Relaxed structures: NiO2

In NiO2, one Ni atom in 18 was replaced by Co or Pd. All runs used one cell of 54 atoms, in which the atoms and the lattice relaxed.

Co substituting for Ni in NiO2 (P-3m1), 1 in 18, spin-polarized, relaxed in r2SCAN+D3(BJ):
{"group": "R-3m", "cell": {"a": 8.324, "c": 26.334}, "sites": [["Co", "3a", 0, 0, 0], ["Ni", "3b", 0, 0, 0.5], ["Ni", "6c", 0, 0, 0.1667], ["Ni", "6c", 0, 0, 0.3334], ["Ni", "18f", 0, 0.3336, 0], ["Ni", "18g", 0, 0.3333, 0.5], ["O", "18h", 0.1106, 0.5553, 0.702], ["O", "18h", 0.111, 0.222, 0.7023], ["O", "18h", 0.111, 0.2221, 0.369], ["O", "18h", 0.1111, 0.2222, 0.869], ["O", "18h", 0.1111, 0.5555, 0.2023], ["O", "18h", 0.1111, 0.5556, 0.869]]}

Co substituting for Ni in NiO2 (P-3m1), 1 in 18, spin-polarized, relaxed in rVV10:
{"group": "R-3m", "cell": {"a": 8.531, "c": 25.637}, "sites": [["Co", "3a", 0, 0, 0], ["Ni", "3b", 0, 0, 0.5], ["Ni", "6c", 0, 0, 0.1666], ["Ni", "6c", 0, 0, 0.3334], ["Ni", "18f", 0, 0.3335, 0], ["Ni", "18g", 0, 0.3333, 0.5], ["O", "18h", 0.111, 0.222, 0.0366], ["O", "18h", 0.111, 0.222, 0.3704], ["O", "18h", 0.1111, 0.5555, 0.2036], ["O", "18h", 0.1111, 0.2222, 0.7037], ["O", "18h", 0.1111, 0.2222, 0.8703], ["O", "18h", 0.1111, 0.2222, 0.2036]]}

Co substituting for Ni in NiO2 (P-3m1), 1 in 18, spin-polarized, relaxed in r2SCAN+rVV10:
{"group": "R-3m", "cell": {"a": 8.32, "c": 25.972}, "sites": [["Co", "3a", 0, 0, 0], ["Ni", "3b", 0, 0, 0.5], ["Ni", "6c", 0, 0, 0.1667], ["Ni", "6c", 0, 0, 0.3334], ["Ni", "18f", 0, 0.3336, 0], ["Ni", "18g", 0, 0.3333, 0.5], ["O", "18h", 0.1106, 0.5553, 0.7026], ["O", "18h", 0.111, 0.222, 0.7029], ["O", "18h", 0.111, 0.2221, 0.3696], ["O", "18h", 0.1111, 0.2222, 0.8695], ["O", "18h", 0.1111, 0.5555, 0.2028], ["O", "18h", 0.1111, 0.2222, 0.2028]]}

Pd substituting for Ni in NiO2 (P-3m1), 1 in 18, relaxed in r2SCAN+D3(BJ):
{"group": "R-3m", "cell": {"a": 8.368, "c": 26.307}, "sites": [["Ni", "3b", 0, 0, 0.5], ["Ni", "6c", 0, 0, 0.1668], ["Ni", "6c", 0, 0, 0.3334], ["Ni", "18f", 0, 0.3369, 0], ["Ni", "18g", 0, 0.3333, 0.5], ["O", "18h", 0.0969, 0.5484, 0.7035], ["O", "18h", 0.1104, 0.2208, 0.7024], ["O", "18h", 0.1105, 0.2211, 0.3691], ["O", "18h", 0.111, 0.5555, 0.8688], ["O", "18h", 0.111, 0.222, 0.8688], ["O", "18h", 0.1111, 0.2222, 0.5354], ["Pd", "3a", 0, 0, 0]]}

Pd substituting for Ni in NiO2 (P-3m1), 1 in 18, relaxed in rVV10:
{"group": "R-3m", "cell": {"a": 8.576, "c": 25.665}, "sites": [["Ni", "3b", 0, 0, 0.5], ["Ni", "6c", 0, 0, 0.1668], ["Ni", "6c", 0, 0, 0.3334], ["Ni", "18f", 0, 0.3368, 0], ["Ni", "18g", 0, 0.3333, 0.5], ["O", "18h", 0.0973, 0.5487, 0.7048], ["O", "18h", 0.1104, 0.2207, 0.7037], ["O", "18h", 0.1105, 0.2211, 0.3704], ["O", "18h", 0.111, 0.5555, 0.8701], ["O", "18h", 0.111, 0.222, 0.87], ["O", "18h", 0.1111, 0.2222, 0.5366], ["Pd", "3a", 0, 0, 0]]}

Pd substituting for Ni in NiO2 (P-3m1), 1 in 18, relaxed in r2SCAN+rVV10:
{"group": "R-3m", "cell": {"a": 8.363, "c": 25.959}, "sites": [["Ni", "3b", 0, 0, 0.5], ["Ni", "6c", 0, 0, 0.1668], ["Ni", "6c", 0, 0, 0.3334], ["Ni", "18f", 0, 0.3369, 0], ["Ni", "18g", 0, 0.3333, 0.5], ["O", "18h", 0.0969, 0.5484, 0.704], ["O", "18h", 0.1104, 0.2208, 0.7029], ["O", "18h", 0.1105, 0.221, 0.3696], ["O", "18h", 0.111, 0.5555, 0.8693], ["O", "18h", 0.111, 0.222, 0.8693], ["O", "18h", 0.1111, 0.2222, 0.5359], ["Pd", "3a", 0, 0, 0]]}
